Cd2SnZnO4 (Pmm2)

The starting structure is that of SnO (P4/nmm), with 1/2 of the Sn replaced by Cd and 1/4 of the Sn replaced by Zn in one ordered arrangement.

Method
Structure relaxed by PBE+D3(BJ) in the program GPAW. Also run on that structure: the hybrid HSE06@PBE (GPAW) and r2SCAN (VASP).

Computing times, on virtual CPUs of a shared server
Method | k-points | One run
PBE+D3(BJ) (GPAW) | 7×4×6 | 2.1 min on 6 CPUs
r2SCAN (VASP) | 7×4×6 | not given
HSE06@PBE (GPAW) | 4×2×3 | 4 min on 2 CPUs
One run is the wall time to compute the 8-atom cell from scratch, at fixed geometry with those k-points, plus any analysis of its bands, orbitals and charges, which differs between methods.

A machine-learned potential finds that this structure, once disturbed, distorts and gains at least 12 meV per atom.

Structure
data_Cd2SnZnO4
_symmetry_space_group_name_H-M 'Pmm2'
_symmetry_Int_Tables_number 25
_cell_length_a 3.56
_cell_length_b 7.441
_cell_length_c 4.714
_cell_angle_alpha 90
_cell_angle_beta 90
_cell_angle_gamma 90
loop_
_atom_site_label
_atom_site_fract_x
_atom_site_fract_y
_atom_site_fract_z
O1 0.5 0 0.8858
O2 0 0.2791 0.98
O3 0.5 0.5 0.416
Zn1 0 0.5 0.2021
Cd1 0.5 0.2695 0.6938
Sn1 0 0 0.1485

Zn has 4 O at 1.95 to 2.05 Å; Cd has 4 O at 2.16 to 2.23 Å; Sn has 4 O at 2.17 to 2.22 Å.

Properties
Property | Method and value
Band gap (eV) | PBE+D3(BJ) gives 0.88, HSE06@PBE gives 1.38, r2SCAN gives 1.11
Formation energy (eV/atom) | PBE+D3(BJ) gives −1.140
Volume per atom (Å³) | PBE+D3(BJ) gives 15.61
Harmonic-mean electron mass (m_e) | PBE+D3(BJ) gives 0.703
Harmonic-mean hole mass (m_e) | PBE+D3(BJ) gives 4.06

In PBE+D3(BJ) the gap is indirect; the valence edge is mainly O p and Sn s.